Relaxed structures: Nb9BiS17

A second Bi atom was put on S sites at different distances from the first, in Bi-doped NbS2. All runs used one cell of 27 atoms, in which the atoms and the lattice relaxed.

Nb9BiS17 (R3m), relaxed in r2SCAN+D3(BJ):
{"group": "R3m", "cell": {"a": 10.11, "c": 18.03}, "sites": [["Bi", "3a", 0, 0, 0.0026], ["Nb", "9b", 0.0964, 0.5482, 0.8893], ["Nb", "9b", 0.0986, 0.5493, 0.5501], ["Nb", "9b", 0.1018, 0.2036, 0.5548], ["S", "3a", 0, 0, 0.3001], ["S", "3a", 0, 0, 0.6468], ["S", "9b", 0.2166, 0.1083, 0.1375], ["S", "9b", 0.2216, 0.4431, 0.4726], ["S", "9b", 0.2221, 0.111, 0.4657], ["S", "18c", 0, 0.3371, 0.3068]]}

Nb9BiS17 (R3m), relaxed in rVV10:
{"group": "R3m", "cell": {"a": 10.237, "c": 18.227}, "sites": [["Bi", "3a", 0, 0, 0.0039], ["Nb", "9b", 0.0895, 0.5447, 0.8897], ["Nb", "9b", 0.1007, 0.5504, 0.55], ["Nb", "9b", 0.1024, 0.2048, 0.5546], ["S", "3a", 0, 0, 0.2971], ["S", "3a", 0, 0, 0.6465], ["S", "9b", 0.2174, 0.1087, 0.1387], ["S", "9b", 0.2204, 0.1102, 0.4641], ["S", "9b", 0.2217, 0.4433, 0.4718], ["S", "18c", 0.0043, 0.3335, 0.641]]}

Nb9Bi2S16 (Cm), close pair, relaxed in r2SCAN+D3(BJ):
{"group": "Cm", "cell": {"a": 13.351, "b": 10.189, "c": 8.76, "beta": 112.58}, "sites": [["Bi", "2a", 0.0071, 0, 0.6863], ["Bi", "2a", 0.4865, 0.5, 0.3179], ["Nb", "2a", 0.0029, 0, 0.011], ["Nb", "2a", 0.1518, 0.5, 0.3054], ["Nb", "2a", 0.3409, 0, 0.676], ["Nb", "4b", 0.171, 0.1741, 0.3334], ["Nb", "4b", 0.3316, 0.311, 0.6762], ["Nb", "4b", 0.4993, 0.1571, 0.9977], ["S", "2a", 0.1473, 0.5, 0.0289], ["S", "2a", 0.204, 0.5, 0.6198], ["S", "2a", 0.3069, 0, 0.3733], ["S", "2a", 0.353, 0, 0.9627], ["S", "4b", 0.0206, 0.3319, 0.294], ["S", "4b", 0.1417, 0.1686, 0.0387], ["S", "4b", 0.1875, 0.1587, 0.6248], ["S", "4b", 0.308, 0.3374, 0.3764], ["S", "4b", 0.3574, 0.3313, 0.9638], ["S", "4b", 0.4828, 0.1653, 0.7044]]}

Nb9Bi2S16 (Cm), close pair, relaxed in rVV10:
{"group": "Cm", "cell": {"a": 13.506, "b": 10.298, "c": 8.99, "beta": 113.48}, "sites": [["Bi", "2a", 0.0111, 0, 0.689], ["Bi", "2a", 0.4848, 0.5, 0.3127], ["Nb", "2a", 0.0018, 0, 0.0059], ["Nb", "2a", 0.1517, 0.5, 0.3053], ["Nb", "2a", 0.3445, 0, 0.6854], ["Nb", "4b", 0.1694, 0.1777, 0.3276], ["Nb", "4b", 0.3324, 0.3129, 0.6783], ["Nb", "4b", 0.4989, 0.1552, 0.9978], ["S", "2a", 0.1498, 0.5, 0.0333], ["S", "2a", 0.2023, 0.5, 0.6164], ["S", "2a", 0.305, 0, 0.3801], ["S", "2a", 0.3496, 0, 0.9624], ["S", "4b", 0.0177, 0.3324, 0.2908], ["S", "4b", 0.1432, 0.1688, 0.0405], ["S", "4b", 0.1879, 0.1596, 0.6202], ["S", "4b", 0.3095, 0.3381, 0.3804], ["S", "4b", 0.356, 0.3313, 0.961], ["S", "4b", 0.4847, 0.166, 0.7081]]}

Nb9Bi2S16 (Cm), close pair, relaxed in r2SCAN+D3(BJ)-ATM+SOC:
{"group": "Cm", "cell": {"a": 13.509, "b": 10.216, "c": 8.89, "beta": 113.47}, "sites": [["Bi", "2a", 0.0057, 0, 0.6896], ["Bi", "2a", 0.4874, 0.5, 0.3164], ["Nb", "2a", 0.0039, 0, 0.0131], ["Nb", "2a", 0.1518, 0.5, 0.3047], ["Nb", "2a", 0.3407, 0, 0.6769], ["Nb", "4b", 0.1707, 0.1742, 0.3331], ["Nb", "4b", 0.3308, 0.3084, 0.6753], ["Nb", "4b", 0.4993, 0.1562, 0.9978], ["S", "2a", 0.1473, 0.5, 0.0322], ["S", "2a", 0.2067, 0.5, 0.617], ["S", "2a", 0.3057, 0, 0.3764], ["S", "2a", 0.3534, 0, 0.9601], ["S", "4b", 0.0215, 0.3322, 0.291], ["S", "4b", 0.1409, 0.1687, 0.0417], ["S", "4b", 0.1875, 0.1584, 0.6215], ["S", "4b", 0.3072, 0.3367, 0.379], ["S", "4b", 0.359, 0.3317, 0.9601], ["S", "4b", 0.4819, 0.1649, 0.7073]]}

Nb9Bi2S16 (Cm), middle pair, relaxed in r2SCAN+D3(BJ):
{"group": "Cm", "cell": {"a": 13.584, "b": 10.176, "c": 8.428, "beta": 110.87}, "sites": [["Bi", "2a", 0.3339, 0, 0.3292], ["Bi", "2a", 0.4994, 0.5, 0.3375], ["Nb", "2a", 0.1665, 0.5, 0.3331], ["Nb", "2a", 0.3361, 0, 0.6794], ["Nb", "2a", 0.4973, 0.5, 0.9874], ["Nb", "4b", 0.1666, 0.1874, 0.3333], ["Nb", "4b", 0.3335, 0.336, 0.6731], ["Nb", "4b", 0.4999, 0.1641, 0.9938], ["S", "2a", 0.1396, 0.5, 0.027], ["S", "2a", 0.1938, 0.5, 0.6396], ["S", "2a", 0.3636, 0, 0.9776], ["S", "2a", 0.4698, 0.5, 0.6891], ["S", "4b", 0.0246, 0.3366, 0.3018], ["S", "4b", 0.1385, 0.1633, 0.0289], ["S", "4b", 0.1949, 0.1634, 0.6377], ["S", "4b", 0.3086, 0.3366, 0.3648], ["S", "4b", 0.3632, 0.3303, 0.9779], ["S", "4b", 0.4702, 0.1697, 0.6888]]}

Nb9Bi2S16 (Cm), middle pair, relaxed in rVV10:
{"group": "Cm", "cell": {"a": 13.798, "b": 10.297, "c": 8.552, "beta": 111.14}, "sites": [["Bi", "2a", 0.3342, 0, 0.3287], ["Bi", "2a", 0.4993, 0.5, 0.338], ["Nb", "2a", 0.1669, 0.5, 0.3338], ["Nb", "2a", 0.3363, 0, 0.6802], ["Nb", "2a", 0.4969, 0.5, 0.9862], ["Nb", "4b", 0.0002, 0.3365, 0.9937], ["Nb", "4b", 0.1667, 0.189, 0.3335], ["Nb", "4b", 0.333, 0.3365, 0.6726], ["S", "2a", 0.1399, 0.5, 0.0272], ["S", "2a", 0.1933, 0.5, 0.6398], ["S", "2a", 0.3631, 0, 0.9771], ["S", "2a", 0.4702, 0.5, 0.6894], ["S", "4b", 0.0245, 0.3367, 0.3018], ["S", "4b", 0.1384, 0.1633, 0.0293], ["S", "4b", 0.1948, 0.1633, 0.6375], ["S", "4b", 0.309, 0.3367, 0.3648], ["S", "4b", 0.3632, 0.3301, 0.9776], ["S", "4b", 0.4701, 0.1699, 0.689]]}

Nb9Bi2S16 (C2/m), far pair, relaxed in r2SCAN+D3(BJ):
{"group": "C2/m", "cell": {"a": 13.66, "b": 10.049, "c": 8.422, "beta": 110.3}, "sites": [["Bi", "4i", 0.1658, 0.5, 0.6768], ["Nb", "2a", 0, 0, 0], ["Nb", "4g", 0, 0.3111, 0], ["Nb", "4i", 0.1655, 0.5, 0.3155], ["Nb", "8j", 0.1624, 0.1688, 0.3289], ["S", "4i", 0.029, 0, 0.3085], ["S", "4i", 0.1304, 0.5, 0.0207], ["S", "8j", 0.0293, 0.3341, 0.3071], ["S", "8j", 0.1426, 0.1618, 0.0224], ["S", "8j", 0.1941, 0.1668, 0.6359]]}

Nb9Bi2S16 (C2/m), far pair, relaxed in rVV10:
{"group": "C2/m", "cell": {"a": 13.864, "b": 10.176, "c": 8.534, "beta": 110.42}, "sites": [["Bi", "4i", 0.1654, 0, 0.6762], ["Nb", "2b", 0, 0.5, 0], ["Nb", "4g", 0, 0.1898, 0], ["Nb", "4i", 0.1652, 0, 0.3134], ["Nb", "8j", 0.1598, 0.3317, 0.3249], ["S", "4i", 0.028, 0.5, 0.3096], ["S", "4i", 0.1298, 0, 0.0198], ["S", "8j", 0.0289, 0.1659, 0.3075], ["S", "8j", 0.1429, 0.3382, 0.0211], ["S", "8j", 0.1951, 0.333, 0.6348]]}
